Cs2FeS2O8 (R-3m)

The starting structure is that of K2PbS2O8 (R-3m), with Pb replaced by Fe, and K replaced by Cs.

VASP relaxed the atoms and the lattice in PBE+U, with PBE PAW potentials (O, S, Fe_pv, Cs_sv), a 520 eV cutoff, Gaussian smearing of 0.05 eV, U = 5.3 eV on Fe d and 4×4×3 k-points along the computed cell's own vectors. r2SCAN was run once at that geometry, with no U, from the same starting spins. The spins are collinear and spin–orbit coupling is left out, so no moment has an orbital part. An atom's moment is the part within a sphere round it, so the atoms' moments needn't add up to the cell's. In a test, such moments on V to Ni lay typically 0.2 to 0.4 μB from measured ordered moments. In a test, a search of spin orders like the one below ended with antiparallel spins for three in four known antiferromagnets, and with parallel ones for seven in eight ferromagnets.

Computing times, on virtual CPUs of a shared server
Method | k-points | Work | Runs | Total CPU time
PBE+U (VASP) | 4×4×3 | 1 cell of 26 atoms, relaxed | 7 | 5.3 h
r2SCAN (VASP) | 4×4×3 | 1 cell of 26 atoms, fixed geometry | 1 | 2.5 h
A total includes any relaxation, mostly from another method's geometry, and further runs for band edges, spin states, other properties or references, whose cells and meshes can differ.

A machine-learned potential finds that the relaxed structure, once disturbed, distorts and gains about 38 meV per atom or more. The atoms moved far, or the cell changed much in shape, as it relaxed. So its bonds may not be those of the starting structure. The PBE+U formation energy is against the pure elements, each relaxed by the same method but with no U on Fe. It includes the fitted corrections of Wang et al. (2021) that the Materials Project uses: −0.687 eV for each O and −2.256 eV for each Fe. In a test on known compounds, such values lay typically 0.05 eV per atom from measured enthalpies, and over 0.18 in one case of ten. It doesn't show whether the crystal is stable against other compounds.

The crystal is trigonal (R-3m). Its 26-atom cell in POSCAR format:
Cs2FeS2O8
1.0
5.485 0 0
-2.7425 -1.5834 -8.498
0 9.5003 0
O S Fe Cs
16 4 2 4
Direct
0.0928 0.1856 0.8474
0.8681 0.1856 0.6227
0.3174 0.1856 0.6227
0.1826 0.8144 0.8773
0.4072 0.8144 0.6526
0.523 0.0461 0.841
0.977 0.9539 0.659
0.6319 0.8144 0.8773
0.5928 0.1856 0.3474
0.3681 0.1856 0.1227
0.8174 0.1856 0.1227
0.6826 0.8144 0.3773
0.9072 0.8144 0.1526
0.023 0.0461 0.341
0.477 0.9539 0.159
0.1319 0.8144 0.3773
0.0624 0.1248 0.6875
0.4376 0.8752 0.8125
0.5624 0.1248 0.1875
0.9376 0.8752 0.3125
0 0 0
0.5 0 0.5
0.8201 0.6402 0.6067
0.6799 0.3598 0.8933
0.3201 0.6402 0.1067
0.1799 0.3598 0.3933

Spin moments in μB, in the same order of atoms:
PBE+U: 0.01 −0.01 −0.01 0.01 −0.01 0.00 0.00 0.01 −0.01 0.01 0.01 −0.01 0.01 0.00 0.00 −0.01 0.00 0.00 0.00 0.00 3.80 −3.80 0.00 0.00 0.00 0.00
r2SCAN: 0.02 −0.02 −0.02 0.02 −0.02 0.00 0.00 0.02 −0.02 0.02 0.02 −0.02 0.02 0.00 0.00 −0.02 0.00 0.00 0.00 0.00 3.71 −3.71 0.00 0.00 0.00 0.00

Property | Method and value
Net spin moment of the 26-atom cell | PBE+U gives 0.00 μB, r2SCAN gives 0.00 μB
Formation energy | PBE+U gives −1.969 eV/atom
Volume | PBE+U gives 17.03 Å³ per atom

In PBE+U the state given has antiparallel spins that cancel, and a gap at the computed k-points. Its spins started with sizes of 5 μB on Fe. The cell was doubled to hold this order. The crystal was first relaxed from a start with parallel spins, and two other patterns of signs were then tried at that geometry. The lower lay 2 meV per atom of Fe below the first state, so it was relaxed in its turn and is the one given. The first had parallel spins, with a net moment of 8.00 μB for this cell. So small a difference leaves the true order open. The relaxation kept the symmetry of the atoms and their starting spins. Any distortions of under 0.02 Å were then averaged out.